Relaxed structures: Mg6AuBi2

One point defect at a time was put into Mg6AuBi2: Mg vacancy (10-fold site); Bi-on-Mg antisite (10-fold site). The perfect cell has 27 atoms. Its lattice was held, and the atoms relaxed.

A neutral Mg vacancy (10-fold site) in Mg6AuBi2 (P-62m), 27-atom cell, relaxed in r2SCAN:
26
Lattice="7.6351 0 -4.1629 -3.8176 6.6122 -4.1629 3.8176 6.6122 4.1629" pbc="T T T"
Mg 4.751 5.006 -6.271
Mg 2.04 6.612 -6.319
Mg 4.751 8.218 -6.271
Mg 6.276 2.472 -4.195
Au -3.774 6.612 -4.166
Mg -0.968 6.612 -4.155
Au 3.894 6.612 -4.238
Mg 6.703 6.612 -4.172
Mg 6.276 10.752 -4.195
Mg 2.33 4.345 -4.107
Mg 2.33 8.879 -4.107
Bi 3.822 2.217 -2.113
Bi 0.054 4.467 -2.075
Mg 4.647 5.096 -2.084
Mg 4.647 8.128 -2.084
Bi 0.054 8.757 -2.075
Bi 3.822 11.007 -2.113
Bi 7.588 4.427 -2.037
Bi 7.588 8.797 -2.037
Mg 2.344 4.296 -0.015
Mg 6.62 6.612 0.001
Mg 2.344 8.928 -0.015
Au 3.849 6.612 0.063
Mg 4.717 5.009 2.1
Mg 2.008 6.612 2.139
Mg 4.717 8.216 2.1

A neutral Mg vacancy (10-fold site) in Mg6AuBi2 (P-62m), 27-atom cell, relaxed in PBEsol:
26
Lattice="7.6392 0 -4.121 -3.8196 6.6158 -4.121 3.8196 6.6158 4.121" pbc="T T T"
Mg 2.033 6.616 -6.265
Mg 4.769 5.007 -6.216
Mg 4.769 8.225 -6.216
Mg 6.284 2.496 -4.157
Au 3.884 6.616 -4.2
Mg 6.284 10.735 -4.157
Mg 2.348 4.318 -4.09
Au -3.774 6.616 -4.132
Mg -0.959 6.616 -4.138
Mg 6.697 6.616 -4.112
Mg 2.348 8.914 -4.09
Bi 3.823 2.218 -2.102
Bi 0.082 4.505 -2.055
Mg 4.627 5.096 -2.056
Mg 4.627 8.135 -2.056
Bi 0.082 8.727 -2.055
Bi 3.823 11.014 -2.102
Bi 7.576 4.422 -1.999
Bi 7.576 8.809 -1.999
Mg 2.364 4.249 0.014
Mg 6.606 6.616 0.011
Mg 2.364 8.982 0.014
Au 3.822 6.616 0.069
Mg 4.718 4.995 2.074
Mg 1.988 6.616 2.126
Mg 4.718 8.236 2.074

A neutral Bi-on-Mg antisite (10-fold site) in Mg6AuBi2 (P-62m), 27-atom cell, relaxed in r2SCAN:
27
Lattice="7.6351 0 -4.1629 -3.8176 6.6122 -4.1629 3.8176 6.6122 4.1629" pbc="T T T"
Au 3.806 6.612 -8.317
Mg 4.655 5.021 -6.286
Mg 2.006 6.612 -6.264
Mg 4.655 8.203 -6.286
Mg 6.155 2.385 -4.16
Mg 2.442 4.125 -4.177
Au 3.874 6.612 -4.23
Mg 6.613 6.612 -4.196
Mg 2.442 9.099 -4.177
Mg 6.155 10.839 -4.16
Mg -1.033 6.612 -4.099
Bi 3.842 2.215 -2.06
Bi -0.172 4.231 -2.065
Bi 7.65 4.456 -2.137
Mg 4.772 5.058 -2.098
Mg 4.772 8.166 -2.098
Bi 7.65 8.769 -2.137
Bi -0.172 8.993 -2.065
Bi 3.842 11.009 -2.06
Bi 1.978 6.612 -2.027
Mg 2.447 4.172 -0.014
Mg 6.714 6.612 -0.022
Mg 2.447 9.052 -0.014
Au 3.97 6.612 0.072
Mg 4.762 5.07 2.145
Mg 2.041 6.612 2.099
Mg 4.762 8.155 2.145

A neutral Bi-on-Mg antisite (10-fold site) in Mg6AuBi2 (P-62m), 27-atom cell, relaxed in PBEsol:
27
Lattice="7.6392 0 -4.121 -3.8196 6.6158 -4.121 3.8196 6.6158 4.121" pbc="T T T"
Au 3.805 6.616 -8.232
Mg 4.664 5.019 -6.218
Mg 2.001 6.616 -6.181
Mg 4.664 8.213 -6.218
Au 3.88 6.616 -4.178
Mg 6.636 6.616 -4.164
Mg 6.147 2.39 -4.109
Mg 2.434 4.108 -4.122
Mg -1.011 6.616 -4.055
Mg 2.434 9.123 -4.122
Mg 6.147 10.842 -4.109
Bi 7.662 4.452 -2.123
Mg 4.78 5.051 -2.078
Mg 4.78 8.18 -2.078
Bi 7.662 8.779 -2.123
Bi 3.845 2.211 -2.029
Bi -0.159 4.24 -2.037
Bi 1.94 6.616 -2.03
Bi -0.159 8.991 -2.037
Bi 3.845 11.02 -2.029
Mg 2.434 4.172 -0.029
Mg 6.729 6.616 -0.016
Mg 2.434 9.06 -0.029
Au 3.958 6.616 0.054
Mg 4.77 5.069 2.116
Mg 2.04 6.616 2.063
Mg 4.77 8.162 2.116
